Relaxed structures: HfZr2N3

Films of HfZr2N3 with (001) faces were cut to different thicknesses. Each has the bulk's composition, and bare surfaces. The in-plane lattice was held at the bulk's, and all atoms relaxed.

The (001) surface of HfZr2N3 (I4/mmm), 6.9 Å film, relaxed in PBE (VASP):
6
Lattice="3.2359 0 0 0 3.2359 0 0 0 17.6676" pbc="T T F"
N 0 0 6.482
Zr 1.618 1.618 6.676
Hf 0 0 8.834
N 1.618 1.618 8.834
Zr 1.618 1.618 10.991
N 0 0 11.186

The (001) surface of HfZr2N3 (I4/mmm), 13.8 Å film, relaxed in PBE (VASP):
12
Lattice="3.2359 0 0 0 3.2359 0 0 0 24.5442" pbc="T T F"
N 0 0 6.522
Zr 1.618 1.618 6.686
N 1.618 1.618 8.831
Hf 0 0 8.878
N 0 0 11.145
Zr 1.618 1.618 11.109
Zr 0 0 13.435
N 1.618 1.618 13.399
N 0 0 15.713
Hf 1.618 1.618 15.666
Zr 0 0 17.859
N 1.618 1.618 18.023

The (001) surface of HfZr2N3 (I4/mmm), 20.6 Å film, relaxed in PBE (VASP):
18
Lattice="3.2359 0 0 0 3.2359 0 0 0 31.4209" pbc="T T F"
N 0 0 6.526
Zr 1.618 1.618 6.672
N 1.618 1.618 8.849
Hf 0 0 8.86
N 0 0 11.112
Zr 1.618 1.618 11.152
Zr 0 0 13.412
N 1.618 1.618 13.454
N 0 0 15.71
Hf 1.618 1.618 15.71
Zr 0 0 18.009
N 1.618 1.618 17.967
N 0 0 20.309
Zr 1.618 1.618 20.269
Hf 0 0 22.561
N 1.618 1.618 22.572
Zr 1.618 1.618 24.749
N 0 0 24.895
